Crystal record: Ta2Nb3Bi (Amm2)

This crystal was modelled from Nb5Bi (Cmmm) by replacing 40% of the Nb by Ta in an ordered pattern.

Method
The DFT code relaxed the cell in r2SCAN, with the DFT code's soft PAW datasets, plane waves to 500 eV, Gaussian smearing of 0.1 eV. A copy was also relaxed with the hybrid HSE06, PBEsol and the machine-learned potential SevenNet-l3i5.

Computing times, on virtual CPUs of a shared AMD EPYC server
Method | k-points | One run
r2SCAN | 8×8×10 | 96 s on 1 CPU
PBEsol | 8×8×10 | 62 s on 1 CPU
HSE06 | 7×7×8 | 62 s on 6 CPUs
SevenNet-l3i5 | n/a | under 1 s on 1 CPU
One run is the wall time to compute the 6-atom cell from scratch, at fixed geometry with those k-points, plus any analysis of its bands, orbitals and charges, which differs between methods.

HSE06 tends to make a metal's bands too wide and its moments too large, so a GGA is often nearer to measurement. The density of states is a broadened average over interpolated bands, and can be 20% or more from the value at the Fermi level itself.

Properties
Property | Method and value
Formation energy (eV/atom) | r2SCAN gives 0.099, HSE06 gives 0.029, PBEsol gives 0.107, SevenNet-l3i5 gives 0.190
Volume per atom (Å³) | r2SCAN gives 18.99, HSE06 gives 18.81, PBEsol gives 18.56, SevenNet-l3i5 gives 19.28
Bulk modulus (GPa) | SevenNet-l3i5 gives 169
Density of states within 0.4 eV of E_F (states/eV per atom) | r2SCAN gives 0.70, HSE06 gives 0.54, PBEsol gives 0.77

It has no band gap in r2SCAN, and the states at the Fermi level are mainly Nb d and Ta d. It has none in HSE06 either.

Stability
At 0 K, r2SCAN finds no imaginary vibration at the zone centre, though PBEsol finds almost no stiffness against one strain. In r2SCAN it is unstable against its elements.

Structure
data_Ta2Nb3Bi
_symmetry_space_group_name_H-M 'Amm2'
_symmetry_Int_Tables_number 38
_cell_length_a 3.554
_cell_length_b 4.652
_cell_length_c 13.787
_cell_angle_alpha 90
_cell_angle_beta 90
_cell_angle_gamma 90
loop_
_atom_site_label
_atom_site_fract_x
_atom_site_fract_y
_atom_site_fract_z
Ta1 0 0 0.001
Nb1 0 0 0.324
Ta2 0 0 0.6758
Nb2 0.5 0 0.1625
Nb3 0.5 0 0.8373
Bi1 0.5 0 0.4994